Relaxed structures: TaPd

A uniaxial stress strained TaPd along [100]. Positive strain is tensile. The atoms and the rest of the lattice relaxed, so that the only stress is the imposed one.

TaPd (P4/nmm), relaxed in MS-PBEl (VASP):
{"group": "P4/nmm", "origin": 2, "cell": {"a": 3.284, "c": 6.025}, "sites": [["Pd", "2c", 0.25, 0.25, 0.3692], ["Ta", "2c", 0.25, 0.25, 0.8561]]}

TaPd (P4/nmm), -2% uniaxial strain along [100], relaxed in r2SCAN (VASP):
{"group": "Pmmn", "origin": 2, "cell": {"a": 3.225, "b": 3.333, "c": 6.101}, "sites": [["Pd", "2b", 0.25, 0.75, 0.6309], ["Ta", "2b", 0.25, 0.75, 0.1444]]}

TaPd (P4/nmm), -2% uniaxial strain along [100], relaxed in PBEsol (VASP):
{"group": "Pmmn", "origin": 2, "cell": {"a": 3.213, "b": 3.324, "c": 6.016}, "sites": [["Pd", "2b", 0.25, 0.75, 0.6298], ["Ta", "2b", 0.25, 0.75, 0.1444]]}

TaPd (P4/nmm), -2% uniaxial strain along [100], relaxed in MS-PBEl (VASP):
{"group": "Pmmn", "origin": 2, "cell": {"a": 3.218, "b": 3.327, "c": 6.05}, "sites": [["Pd", "2b", 0.25, 0.75, 0.6309], ["Ta", "2b", 0.25, 0.75, 0.1441]]}

TaPd (P4/nmm), -2% uniaxial strain along [100], relaxed in LDA (SIESTA):
{"group": "Pmmn", "origin": 2, "cell": {"a": 3.187, "b": 3.3, "c": 5.949}, "sites": [["Pd", "2b", 0.25, 0.75, 0.6294], ["Ta", "2b", 0.25, 0.75, 0.1442]]}

TaPd (P4/nmm), -1% uniaxial strain along [100], relaxed in r2SCAN (VASP):
{"group": "Pmmn", "origin": 2, "cell": {"a": 3.258, "b": 3.313, "c": 6.086}, "sites": [["Pd", "2b", 0.25, 0.75, 0.6308], ["Ta", "2b", 0.25, 0.75, 0.1443]]}

TaPd (P4/nmm), -1% uniaxial strain along [100], relaxed in PBEsol (VASP):
{"group": "Pmmn", "origin": 2, "cell": {"a": 3.245, "b": 3.301, "c": 6.007}, "sites": [["Pd", "2b", 0.25, 0.75, 0.6298], ["Ta", "2b", 0.25, 0.75, 0.1443]]}

TaPd (P4/nmm), -1% uniaxial strain along [100], relaxed in MS-PBEl (VASP):
{"group": "Pmmn", "origin": 2, "cell": {"a": 3.251, "b": 3.305, "c": 6.038}, "sites": [["Pd", "2b", 0.25, 0.75, 0.6309], ["Ta", "2b", 0.25, 0.75, 0.1439]]}

TaPd (P4/nmm), -1% uniaxial strain along [100], relaxed in LDA (SIESTA):
{"group": "Pmmn", "origin": 2, "cell": {"a": 3.219, "b": 3.275, "c": 5.942}, "sites": [["Pd", "2b", 0.25, 0.75, 0.6294], ["Ta", "2b", 0.25, 0.75, 0.1441]]}

TaPd (P4/nmm), +1% uniaxial strain along [100], relaxed in r2SCAN (VASP):
{"group": "Pmmn", "origin": 2, "cell": {"a": 3.27, "b": 3.324, "c": 6.061}, "sites": [["Pd", "2b", 0.25, 0.75, 0.6307], ["Ta", "2b", 0.25, 0.75, 0.1444]]}

TaPd (P4/nmm), +1% uniaxial strain along [100], relaxed in PBEsol (VASP):
{"group": "Pmmn", "origin": 2, "cell": {"a": 3.256, "b": 3.311, "c": 5.985}, "sites": [["Pd", "2b", 0.25, 0.75, 0.6297], ["Ta", "2b", 0.25, 0.75, 0.1444]]}

TaPd (P4/nmm), +1% uniaxial strain along [100], relaxed in MS-PBEl (VASP):
{"group": "Pmmn", "origin": 2, "cell": {"a": 3.263, "b": 3.316, "c": 6.013}, "sites": [["Pd", "2b", 0.25, 0.75, 0.6308], ["Ta", "2b", 0.25, 0.75, 0.1441]]}

TaPd (P4/nmm), +1% uniaxial strain along [100], relaxed in LDA (SIESTA):
{"group": "Pmmn", "origin": 2, "cell": {"a": 3.228, "b": 3.284, "c": 5.924}, "sites": [["Pd", "2b", 0.25, 0.75, 0.6294], ["Ta", "2b", 0.25, 0.75, 0.1442]]}

TaPd (P4/nmm), +2% uniaxial strain along [100], relaxed in r2SCAN (VASP):
{"group": "Pmmn", "origin": 2, "cell": {"a": 3.251, "b": 3.357, "c": 6.047}, "sites": [["Pd", "2b", 0.25, 0.75, 0.6306], ["Ta", "2b", 0.25, 0.75, 0.1446]]}

TaPd (P4/nmm), +2% uniaxial strain along [100], relaxed in PBEsol (VASP):
{"group": "Pmmn", "origin": 2, "cell": {"a": 3.235, "b": 3.344, "c": 5.973}, "sites": [["Pd", "2b", 0.25, 0.75, 0.6297], ["Ta", "2b", 0.25, 0.75, 0.1446]]}

TaPd (P4/nmm), +2% uniaxial strain along [100], relaxed in MS-PBEl (VASP):
{"group": "Pmmn", "origin": 2, "cell": {"a": 3.243, "b": 3.349, "c": 6.0}, "sites": [["Pd", "2b", 0.25, 0.75, 0.6307], ["Ta", "2b", 0.25, 0.75, 0.1443]]}

TaPd (P4/nmm), +2% uniaxial strain along [100], relaxed in LDA (SIESTA):
{"group": "Pmmn", "origin": 2, "cell": {"a": 3.206, "b": 3.317, "c": 5.913}, "sites": [["Pd", "2b", 0.25, 0.75, 0.6294], ["Ta", "2b", 0.25, 0.75, 0.1443]]}

TaPd (P4/nmm), +2% uniaxial strain along [100], other dimensions held, relaxed in r2SCAN (VASP):
{"group": "Pmmn", "origin": 2, "cell": {"a": 3.291, "b": 3.357, "c": 6.073}, "sites": [["Pd", "2b", 0.25, 0.75, 0.6313], ["Ta", "2b", 0.25, 0.75, 0.1445]]}

TaPd (P4/nmm), +2% uniaxial strain along [100], other dimensions held, relaxed in PBEsol (VASP):
{"group": "Pmmn", "origin": 2, "cell": {"a": 3.278, "b": 3.344, "c": 5.996}, "sites": [["Pd", "2b", 0.25, 0.75, 0.6303], ["Ta", "2b", 0.25, 0.75, 0.1446]]}

TaPd (P4/nmm), +2% uniaxial strain along [100], other dimensions held, relaxed in MS-PBEl (VASP):
{"group": "Pmmn", "origin": 2, "cell": {"a": 3.284, "b": 3.349, "c": 6.026}, "sites": [["Pd", "2b", 0.25, 0.75, 0.6314], ["Ta", "2b", 0.25, 0.75, 0.1442]]}

TaPd (P4/nmm), +2% uniaxial strain along [100], other dimensions held, relaxed in LDA (SIESTA):
{"group": "Pmmn", "origin": 2, "cell": {"a": 3.252, "b": 3.317, "c": 5.933}, "sites": [["Pd", "2b", 0.25, 0.75, 0.63], ["Ta", "2b", 0.25, 0.75, 0.1445]]}
